Computed properties of TiAuAl2 (P4/mmm)

The starting structure is a calculated one from the Open Quantum Materials Database.

We optimised the atoms and lattice with plane-wave r2SCAN in our DFT code, keeping the symmetry. We then ran RPA@r2SCAN (VASP) on the result. For comparison we relaxed it with the hybrid HSE06 (our DFT code) and PBEsol (our DFT code).

Computing times, on virtual CPUs of a shared AMD EPYC server
Method | k-points | One run
r2SCAN (our DFT code) | 9×9×9 | 18 s on 1 CPU
r2SCAN (GPAW) | 9×9×9 | not given
PBEsol (our DFT code) | 9×9×9 | 18 s on 1 CPU
r2SCAN+rVV10 (VASP) | 9×9×9 | not given
MS-PBEl (VASP) | 9×9×9 | not given
HSE06 (our DFT code) | 7×7×7 | 27 s on 2 CPUs
RPA@r2SCAN (VASP) | n/a | not given
PBEsol+DMFT (w2dynamics) | 14×14×14 | not given
One run is the wall time to compute the 4-atom cell from scratch, at fixed geometry with those k-points, plus any analysis of its bands, orbitals and charges, which differs between methods. The RPA's time for a cell covers about twenty starts of its program, on the primitive cell and several k-meshes, which count as one run. DMFT's k-points and times are for primitive cells, which can have fewer atoms, and one run covers its bands and all the iterations of its loop.

The RPA's numerical error is about 5 meV per atom in a crystal with a clear gap and 15 in one without, or at times three times that, so it doesn't resolve smaller differences. The Fermi velocity is from interpolated bands, which at times puts it 10 to 20% too low. HSE06 tends to make a metal's bands too wide and its moments too large, so a GGA is often nearer to measurement. The density of states is a broadened average over interpolated bands, and can be 20% or more from the value at the Fermi level itself.

The crystal is tetragonal (P4/mmm). Its primitive cell in POSCAR format:
TiAuAl2
1.0
4.0503 0 0
0 4.0503 0
0 0 3.8306
Al Ti Au
2 1 1
Direct
0 0.5 0.5
0.5 0 0.5
0 0 0
0.5 0.5 0

At 0 K, r2SCAN finds no imaginary vibration at the zone centre.

Property | r2SCAN | HSE06 | PBEsol | RPA@r2SCAN
Formation energy (eV/atom) | −0.546 | −0.526 | −0.545 | −0.498
Volume per atom (Å³) | 15.71 | 15.72 | 15.54 | n/a
Bulk modulus (GPa) | n/a | 135 | 136 | n/a
Density of states at E_F (states/eV per atom) | 0.43 | 0.35 | 0.47 | n/a
Shear modulus (GPa) | n/a | 73 | 73 | n/a
Debye temperature from elasticity (K) | n/a | 402 | 401 | n/a
Highest phonon at Γ (cm⁻¹) | 355 | 353 | 350 | n/a
Mean Fermi velocity (10⁵ m/s) | 5.3 | 6.4 | 5.0 | n/a

It has no band gap in r2SCAN, and the states at the Fermi level are mainly Ti d. It has none in HSE06 either. Local-orbital BLYP in the program SIESTA disagrees on the volume per atom, giving 16.83 Å³. Dynamical mean-field theory (PBEsol+DMFT in w2dynamics; U = 3.7 eV and J = 0.57 eV on Ti d) describes the paramagnet at 600 K. Such results depend on U and J. The paramagnet is a Fermi liquid. It has a mass enhancement of 1.2 and no large unscreened d moment.